Relaxed structures: ZnN6

Biaxial strain was applied to ZnN6 in the (001) plane. Positive strain is tensile. The atoms and the rest of the lattice relaxed, so that the only stress is the imposed one.

ZnN6 (P21/c), relaxed in r2SCAN+D3(BJ)-ATM:
{"group": "P2_1/c", "cell": {"a": 3.444, "b": 16.151, "c": 7.328, "beta": 111.5}, "sites": [["N", "4e", 0.1595, 0.5376, 0.6732], ["N", "4e", 0.199, 0.7413, 0.6418], ["N", "4e", 0.2951, 0.7006, 0.2342], ["N", "4e", 0.3712, 0.0958, 0.5366], ["N", "4e", 0.3904, 0.6379, 0.3329], ["N", "4e", 0.402, 0.5675, 0.8223], ["Zn", "4e", 0.059, 0.0843, 0.102]]}

ZnN6 (P21/c), -1% biaxial strain in the (001) plane, relaxed in r2SCAN+D3(BJ):
{"group": "P2_1/c", "cell": {"a": 3.406, "b": 15.933, "c": 7.384, "beta": 111.22}, "sites": [["N", "4e", 0.157, 0.538, 0.6718], ["N", "4e", 0.1918, 0.7397, 0.6353], ["N", "4e", 0.2913, 0.7021, 0.2292], ["N", "4e", 0.3728, 0.0962, 0.5395], ["N", "4e", 0.3894, 0.6393, 0.329], ["N", "4e", 0.4002, 0.5679, 0.8202], ["Zn", "4e", 0.0546, 0.0854, 0.0996]]}

ZnN6 (P21/c), -1% biaxial strain in the (001) plane, relaxed in rVV10:
{"group": "P2_1/c", "cell": {"a": 3.449, "b": 16.074, "c": 7.455, "beta": 111.19}, "sites": [["N", "4e", 0.1501, 0.5386, 0.6719], ["N", "4e", 0.1899, 0.7394, 0.63], ["N", "4e", 0.2891, 0.7025, 0.2251], ["N", "4e", 0.3744, 0.0979, 0.5416], ["N", "4e", 0.3863, 0.6399, 0.326], ["N", "4e", 0.3963, 0.569, 0.8191], ["Zn", "4e", 0.0569, 0.086, 0.1013]]}

ZnN6 (P21/c), -1% biaxial strain in the (001) plane, relaxed in r2SCAN+D3(BJ)-ATM:
{"group": "P2_1/c", "cell": {"a": 3.409, "b": 15.986, "c": 7.395, "beta": 111.22}, "sites": [["N", "4e", 0.158, 0.5379, 0.6715], ["N", "4e", 0.1941, 0.7402, 0.6366], ["N", "4e", 0.2924, 0.7017, 0.2301], ["N", "4e", 0.3727, 0.0958, 0.54], ["N", "4e", 0.3897, 0.639, 0.3295], ["N", "4e", 0.4007, 0.5677, 0.8198], ["Zn", "4e", 0.0547, 0.0851, 0.0997]]}

ZnN6 (P21/c), +1% biaxial strain in the (001) plane, relaxed in r2SCAN+D3(BJ):
{"group": "P2_1/c", "cell": {"a": 3.475, "b": 16.255, "c": 7.256, "beta": 111.8}, "sites": [["N", "4e", 0.1594, 0.5374, 0.6751], ["N", "4e", 0.2009, 0.7418, 0.6461], ["N", "4e", 0.2962, 0.6999, 0.2379], ["N", "4e", 0.371, 0.0962, 0.5329], ["N", "4e", 0.3904, 0.6371, 0.3361], ["N", "4e", 0.4018, 0.5676, 0.8252], ["Zn", "4e", 0.0636, 0.0838, 0.1042]]}

ZnN6 (P21/c), +1% biaxial strain in the (001) plane, relaxed in rVV10:
{"group": "P2_1/c", "cell": {"a": 3.518, "b": 16.399, "c": 7.323, "beta": 111.7}, "sites": [["N", "4e", 0.1534, 0.5379, 0.6753], ["N", "4e", 0.1982, 0.7413, 0.6407], ["N", "4e", 0.2932, 0.7006, 0.2335], ["N", "4e", 0.3724, 0.0981, 0.5359], ["N", "4e", 0.3866, 0.6379, 0.3329], ["N", "4e", 0.3984, 0.5687, 0.8238], ["Zn", "4e", 0.0667, 0.0845, 0.1057]]}

ZnN6 (P21/c), +1% biaxial strain in the (001) plane, relaxed in r2SCAN+D3(BJ)-ATM:
{"group": "P2_1/c", "cell": {"a": 3.478, "b": 16.309, "c": 7.269, "beta": 111.8}, "sites": [["N", "4e", 0.1597, 0.5374, 0.6748], ["N", "4e", 0.2029, 0.7425, 0.6466], ["N", "4e", 0.297, 0.6994, 0.2381], ["N", "4e", 0.3717, 0.0959, 0.5334], ["N", "4e", 0.3905, 0.6367, 0.3362], ["N", "4e", 0.4016, 0.5674, 0.8248], ["Zn", "4e", 0.0636, 0.0836, 0.1043]]}

ZnN6 (P21/c), +2% biaxial strain in the (001) plane, relaxed in r2SCAN+D3(BJ):
{"group": "P2_1/c", "cell": {"a": 3.509, "b": 16.416, "c": 7.193, "beta": 112.06}, "sites": [["N", "4e", 0.1593, 0.5373, 0.6767], ["N", "4e", 0.2052, 0.7432, 0.6501], ["N", "4e", 0.2982, 0.6986, 0.2411], ["N", "4e", 0.371, 0.0964, 0.5301], ["N", "4e", 0.3904, 0.6359, 0.3388], ["N", "4e", 0.4015, 0.5676, 0.8274], ["Zn", "4e", 0.0683, 0.0831, 0.1069]]}

ZnN6 (P21/c), +2% biaxial strain in the (001) plane, relaxed in rVV10:
{"group": "P2_1/c", "cell": {"a": 3.553, "b": 16.561, "c": 7.257, "beta": 111.91}, "sites": [["N", "4e", 0.1531, 0.5377, 0.677], ["N", "4e", 0.2013, 0.7425, 0.6457], ["N", "4e", 0.2941, 0.6994, 0.2375], ["N", "4e", 0.3727, 0.0984, 0.5334], ["N", "4e", 0.3854, 0.6367, 0.336], ["N", "4e", 0.3979, 0.5687, 0.8259], ["Zn", "4e", 0.0727, 0.0838, 0.108]]}

ZnN6 (P21/c), +2% biaxial strain in the (001) plane, relaxed in r2SCAN+D3(BJ)-ATM:
{"group": "P2_1/c", "cell": {"a": 3.512, "b": 16.47, "c": 7.208, "beta": 112.08}, "sites": [["N", "4e", 0.1599, 0.5372, 0.6763], ["N", "4e", 0.2075, 0.744, 0.6509], ["N", "4e", 0.2993, 0.698, 0.2417], ["N", "4e", 0.3717, 0.096, 0.5305], ["N", "4e", 0.3907, 0.6355, 0.3391], ["N", "4e", 0.4015, 0.5673, 0.827], ["Zn", "4e", 0.068, 0.0828, 0.1068]]}

ZnN6 (P21/c), +2% biaxial strain in the (001) plane, other dimensions held, relaxed in r2SCAN+D3(BJ):
{"group": "P2_1/c", "cell": {"a": 3.51, "b": 16.416, "c": 7.336, "beta": 111.86}, "sites": [["N", "4e", 0.1584, 0.5373, 0.6735], ["N", "4e", 0.2065, 0.7449, 0.6482], ["N", "4e", 0.2966, 0.6974, 0.2392], ["N", "4e", 0.3815, 0.0953, 0.5356], ["N", "4e", 0.3872, 0.6351, 0.3368], ["N", "4e", 0.396, 0.5672, 0.823], ["Zn", "4e", 0.0666, 0.083, 0.1036]]}

ZnN6 (P21/c), +2% biaxial strain in the (001) plane, other dimensions held, relaxed in rVV10:
{"group": "P2_1/c", "cell": {"a": 3.554, "b": 16.561, "c": 7.406, "beta": 111.83}, "sites": [["N", "4e", 0.1532, 0.5377, 0.6737], ["N", "4e", 0.2036, 0.744, 0.6436], ["N", "4e", 0.2935, 0.6983, 0.2354], ["N", "4e", 0.3819, 0.0971, 0.5381], ["N", "4e", 0.3836, 0.6361, 0.334], ["N", "4e", 0.3935, 0.5682, 0.8218], ["Zn", "4e", 0.0694, 0.0838, 0.105]]}

ZnN6 (P21/c), +2% biaxial strain in the (001) plane, other dimensions held, relaxed in r2SCAN+D3(BJ)-ATM:
{"group": "P2_1/c", "cell": {"a": 3.513, "b": 16.47, "c": 7.35, "beta": 111.89}, "sites": [["N", "4e", 0.1585, 0.5372, 0.6732], ["N", "4e", 0.2084, 0.7456, 0.6489], ["N", "4e", 0.2974, 0.6968, 0.2396], ["N", "4e", 0.3823, 0.0949, 0.536], ["N", "4e", 0.3873, 0.6347, 0.3371], ["N", "4e", 0.3956, 0.567, 0.8226], ["Zn", "4e", 0.0665, 0.0828, 0.1036]]}
